Crystal record: La2FeGaC (P4/mmm)

This crystal was modelled from Sc2FeGaC (P4/mmm) by replacing Sc by La.

How was it computed?
We optimised the atoms and lattice with plane-wave r2SCAN in our DFT code, keeping the symmetry. We then ran PBEsol+SOC (VASP) on the result. For comparison we relaxed it with the hybrid HSE06 (our DFT code) and PBEsol (our DFT code).

Computing times, on virtual CPUs of a shared AMD EPYC server
Method | k-points | One run
r2SCAN (our DFT code) | 9×9×11 | 94 s on 1 CPU
r2SCAN (VASP) | 9×9×11 | not given
PBEsol (our DFT code) | 9×9×11 | 67 s on 1 CPU
PBEsol+SOC (VASP) | 9×9×11 | not given
r2SCAN+rVV10 (our DFT code) | 9×9×11 | 73 s on 1 CPU
HISS (our DFT code) | 7×7×9 | 52 s on 8 CPUs
HSE06 (our DFT code) | 7×7×9 | 47 s on 8 CPUs
PBEsol+DMFT (w2dynamics) | 12×8×8 | not given
One run is the wall time to compute the 5-atom cell from scratch, at fixed geometry with those k-points, plus any analysis of its bands, orbitals and charges, which differs between methods. DMFT's k-points and times are for primitive cells, which can have fewer atoms, and one run covers its bands and all the iterations of its loop.

r2SCAN tends to overstate a metal's moments. The formation energy's elemental references include diamond-cubic C. HSE06 tends to make a metal's bands too wide and its moments too large, so a GGA is often nearer to measurement. The density of states is a broadened average over interpolated bands, and can be 20% or more from the value at the Fermi level itself. Bulk La2FeGaC was computed with parallel spins. At its relaxed geometry under PBEsol, the lower of two antiparallel starts ends within 15 meV per magnetic atom, so the true order is left open. That test may not hold for r2SCAN, which finds much larger moments.

What does the calculation predict?
Property | r2SCAN | HSE06 | PBEsol | PBEsol+SOC
Formation energy (eV/atom) | −0.285 | n/a | −0.265 | n/a
Spin moment per atom (μB) | 0.27 | 0.49 | 0.08 | 0.11
Volume per atom (Å³) | 21.80 | n/a | 20.38 | n/a
Density of states at E_F (states/eV per atom) | 0.79 | 0.53 | 0.62 | 0.70
Highest phonon at Γ (cm⁻¹) | n/a | n/a | 697 | n/a

It has no band gap in r2SCAN, and the states at the Fermi level are mainly La d and Fe d. It has none in HISS or HSE06 either. Dynamical mean-field theory (PBEsol+DMFT in w2dynamics; U = 6.6 eV and J = 0.82 eV on Fe d; no 4f states) describes the paramagnet at 600 K. Such results depend on U and J. The paramagnet is a Fermi liquid. It has a mass enhancement of 1.9 and unscreened d moments of up to 1.0 μB.

What is known of its stability?
At 0 K, PBEsol finds a vibration that is very soft or unstable, though HSE06 finds no imaginary vibration at the zone centre.

Where are the atoms?
The crystal is tetragonal, P4/mmm (No. 123), with a = 5.412 Å, c = 3.722 Å. Its sites are C 1b (0, 0, 1/2); La 2e (0, 1/2, 1/2); Fe 1a (0, 0, 0); Ga 1c (1/2, 1/2, 0).